Relaxed structures: Al3P2As

Films of Al3P2As with (010) faces were cut to different thicknesses. Each has the bulk's composition, and bare surfaces. Indices refer to the conventional cell of the ordered crystal (Imm2). On the cubic axes of the simpler crystal in which P and As aren't told apart, (010) is of the type {110}. The in-plane lattice was held at the bulk's, and all atoms relaxed.

The (010) surface of Al3P2As (Imm2), 5.9 Å film, relaxed in PBEsol (VASP):
6
Lattice="3.9177 0 0 0 5.5378 0 0 0 17.0187" pbc="T T F"
P 1.959 1.395 6.363
Al 0 0.248 6.897
Al 1.959 2.458 8.509
As 0 3.947 8.509
Al 0 0.248 10.122
P 1.959 1.395 10.655

The (010) surface of Al3P2As (Imm2), 5.9 Å film, relaxed in r2SCAN (VASP):
6
Lattice="3.9169 0 0 0 5.5378 0 0 0 17.0187" pbc="T T F"
P 1.958 1.38 6.385
Al 0 0.24 6.879
Al 1.958 2.486 8.509
As 0 3.964 8.509
Al 0 0.24 10.14
P 1.958 1.38 10.634

The (010) surface of Al3P2As (Imm2), 11.8 Å film, relaxed in PBEsol (VASP):
12
Lattice="3.9177 0 0 0 5.5378 0 0 0 22.894" pbc="T T F"
P 1.959 1.446 6.353
Al 0 0.349 6.979
Al 1.959 2.595 8.415
As 0 4.047 8.544
P 1.959 1.306 10.438
Al 0 5.485 10.557
Al 1.959 2.716 12.337
P 0 4.075 12.456
As 1.959 1.278 14.35
Al 0 5.364 14.479
Al 1.959 3.118 15.915
P 0 4.215 16.541

The (010) surface of Al3P2As (Imm2), 11.8 Å film, relaxed in r2SCAN (VASP):
12
Lattice="3.9169 0 0 0 5.5378 0 0 0 22.894" pbc="T T F"
P 1.958 1.431 6.38
Al 0 0.333 6.954
Al 1.958 2.608 8.422
As 0 4.055 8.535
P 1.958 1.313 10.445
Al 0 5.49 10.55
Al 1.958 2.721 12.344
P 0 4.082 12.449
As 1.958 1.286 14.359
Al 0 5.377 14.472
Al 1.958 3.101 15.94
P 0 4.2 16.514

The (010) surface of Al3P2As (Imm2), 17.6 Å film, relaxed in PBEsol (VASP):
18
Lattice="3.9177 0 0 0 5.5378 0 0 0 28.7693" pbc="T T F"
P 1.959 1.477 6.357
Al 0 0.377 6.973
Al 1.959 2.621 8.423
As 0 4.073 8.533
P 1.959 1.338 10.451
Al 0 5.516 10.54
Al 1.959 2.74 12.364
P 0 4.09 12.425
As 1.959 1.339 14.385
Al 0 5.422 14.385
P 0 4.09 16.345
Al 1.959 2.74 16.405
Al 0 5.516 18.23
P 1.959 1.338 18.318
As 0 4.073 20.236
Al 1.959 2.621 20.346
Al 0 0.377 21.797
P 1.959 1.477 22.412

The (010) surface of Al3P2As (Imm2), 17.6 Å film, relaxed in r2SCAN (VASP):
18
Lattice="3.9169 0 0 0 5.5378 0 0 0 28.7693" pbc="T T F"
P 1.958 1.46 6.382
Al 0 0.359 6.95
Al 1.958 2.633 8.428
As 0 4.08 8.528
P 1.958 1.342 10.456
Al 0 5.519 10.537
Al 1.958 2.742 12.369
P 0 4.095 12.424
As 1.958 1.339 14.385
Al 0 5.427 14.385
P 0 4.095 16.346
Al 1.958 2.742 16.4
Al 0 5.519 18.233
P 1.958 1.342 18.314
As 0 4.08 20.241
Al 1.958 2.633 20.341
Al 0 0.359 21.819
P 1.958 1.46 22.387
